Relaxed structures: LaF3

A uniaxial stress strained LaF3 along [0001]. Positive strain is tensile. The atoms and the rest of the lattice relaxed, so that the only stress is the imposed one.

LaF3 (P63/mmc), unstable to distortion according to a learned potential, relaxed in PBEsol (VASP):
{"group": "P6_3/mmc", "cell": {"a": 4.124, "c": 7.282}, "sites": [["F", "2b", 0, 0, 0.25], ["F", "4f", "1/3", "2/3", 0.58], ["La", "2c", "1/3", "2/3", 0.25]]}

LaF3 (P63/mmc), unstable to distortion according to a learned potential, relaxed in r2SCAN (VASP):
{"group": "P6_3/mmc", "cell": {"a": 4.152, "c": 7.332}, "sites": [["F", "2b", 0, 0, 0.25], ["F", "4f", "1/3", "2/3", 0.5801], ["La", "2c", "1/3", "2/3", 0.25]]}

LaF3 (P63/mmc), -2% uniaxial strain along [0001], relaxed in PBEsol (VASP):
{"group": "P6_3/mmc", "cell": {"a": 4.141, "c": 7.136}, "sites": [["F", "2b", 0, 0, 0.25], ["F", "4f", "1/3", "2/3", 0.5803], ["La", "2c", "1/3", "2/3", 0.25]]}

LaF3 (P63/mmc), -1% uniaxial strain along [0001], relaxed in PBEsol (VASP):
{"group": "P6_3/mmc", "cell": {"a": 4.132, "c": 7.209}, "sites": [["F", "2b", 0, 0, 0.25], ["F", "4f", "1/3", "2/3", 0.5801], ["La", "2c", "1/3", "2/3", 0.25]]}

LaF3 (P63/mmc), +1% uniaxial strain along [0001], relaxed in PBEsol (VASP):
{"group": "P6_3/mmc", "cell": {"a": 4.115, "c": 7.355}, "sites": [["F", "2b", 0, 0, 0.25], ["F", "4f", "1/3", "2/3", 0.58], ["La", "2c", "1/3", "2/3", 0.25]]}

LaF3 (P63/mmc), +2% uniaxial strain along [0001], relaxed in PBEsol (VASP):
{"group": "P6_3/mmc", "cell": {"a": 4.107, "c": 7.427}, "sites": [["F", "2b", 0, 0, 0.25], ["F", "4f", "1/3", "2/3", 0.5801], ["La", "2c", "1/3", "2/3", 0.25]]}

LaF3 (P63/mmc), +2% uniaxial strain along [0001], other dimensions held, relaxed in PBEsol (VASP):
{"group": "P6_3/mmc", "cell": {"a": 4.124, "c": 7.427}, "sites": [["F", "2b", 0, 0, 0.25], ["F", "4f", "1/3", "2/3", 0.5799], ["La", "2c", "1/3", "2/3", 0.25]]}
